Computed properties of NbW3S8 (P-6m2)

The starting structure is that of WS2 (P6_3/mmc), with 1/4 of the W replaced by Nb in one ordered arrangement.

We optimised the atoms and lattice with plane-wave rev-vdW-DF2 in VASP, keeping the symmetry.

Computing times, on virtual CPUs of a shared server
Method | k-points | One run
rev-vdW-DF2 (VASP) | 12×12×2 | not given
SCAN (GPAW) | 12×12×2 | 3.8 min on 8 CPUs
One run is the wall time to compute the 12-atom cell from scratch, at fixed geometry with those k-points, plus any analysis of its bands, orbitals and charges, which differs between methods.

The density of states is a broadened average over interpolated bands, and can be 20% or more from the value at the Fermi level itself. The formation energy's elemental references include the S8 molecule.

data_NbW3S8
_symmetry_space_group_name_H-M 'P-6m2'
_symmetry_Int_Tables_number 187
_cell_length_a 3.206
_cell_length_b 3.206
_cell_length_c 24.591
_cell_angle_alpha 90
_cell_angle_beta 90
_cell_angle_gamma 120
loop_
_atom_site_label
_atom_site_fract_x
_atom_site_fract_y
_atom_site_fract_z
S1 0.3333 0.6667 0.1866
S2 0 0 0.0636
S3 0.3333 0.6667 0.3138
S4 0 0 0.4346
Nb1 0.3333 0.6667 0.5
W1 0.3333 0.6667 0
W2 0 0 0.2502

Method | Formation energy (eV/atom) | Volume per atom (Å³) | Density of states within 0.4 eV of E_F (states/eV per atom)
rev-vdW-DF2 | −1.019 | 18.24 | 0.19

It has no band gap in rev-vdW-DF2, and the states at the Fermi level are mainly Nb d and S p. The tight-binding model GFN1-xTB disagrees on the volume per atom, giving 16.93 Å³.